ZrSc5VTe2 (Amm2)

This crystal was modelled from Zr6NiTe2 (P-62m) by replacing Ni by V, then replacing 83.3% of the Zr by Sc in an ordered pattern.

r2SCAN: meta-GGA DFT (VASP), gave the structure
LDA: plane-wave DFT (VASP), relaxed for itself
PET-MAD-S 1.6: machine-learned potential, relaxed for itself

Computing times, on virtual CPUs of a shared server
Method | k-points | One run
r2SCAN (VASP) | 5×5×9 | 4 min on 6 CPUs
LDA (VASP) | 5×5×9 | 5.9 min on 1 CPU
PET-MAD-S 1.6 | n/a | under 1 s on 1 CPU
One run is the wall time to compute the 9-atom cell from scratch, at fixed geometry with those k-points, plus any analysis of its bands, orbitals and charges, which differs between methods.

The density of states is a broadened average over interpolated bands, and can be 20% or more from the value at the Fermi level itself.

The crystal is orthorhombic (Amm2). Its primitive cell in extended XYZ format, in Å:
9
Lattice="-3.8278 0 6.698 7.6556 0 0 0 3.9805 0" pbc="T T T"
V 0.004 1.99 0
Sc -0.896 0 1.57
Sc 2.932 0 5.128
Sc -2.327 1.99 4.1
Sc 4.64 1.99 0
Sc 1.5 1.99 2.598
Zr 1.793 0 0
Te 3.833 0 2.258
Te 0.005 0 4.44

At 0 K, PET-MAD-S 1.6 finds no imaginary vibration in a supercell of 18 atoms. Its r2SCAN energy of mixing from Zr6VTe2 and Sc6VTe2 in the P-62m structure is −23 meV/atom.

Formation energy (eV/atom): r2SCAN gives −0.625, LDA gives −0.599, PET-MAD-S 1.6 gives −0.628
Volume per atom (Å³): r2SCAN gives 22.68, LDA gives 21.01, PET-MAD-S 1.6 gives 22.51
Bulk modulus (GPa): PET-MAD-S 1.6 gives 64
Density of states within 0.4 eV of E_F (states/eV per atom): r2SCAN gives 0.66, LDA gives 0.80

It has no band gap in r2SCAN, and the states at the Fermi level are mainly Sc d. r2SCAN in the program GPAW has no result, as it didn't converge within the allowed steps.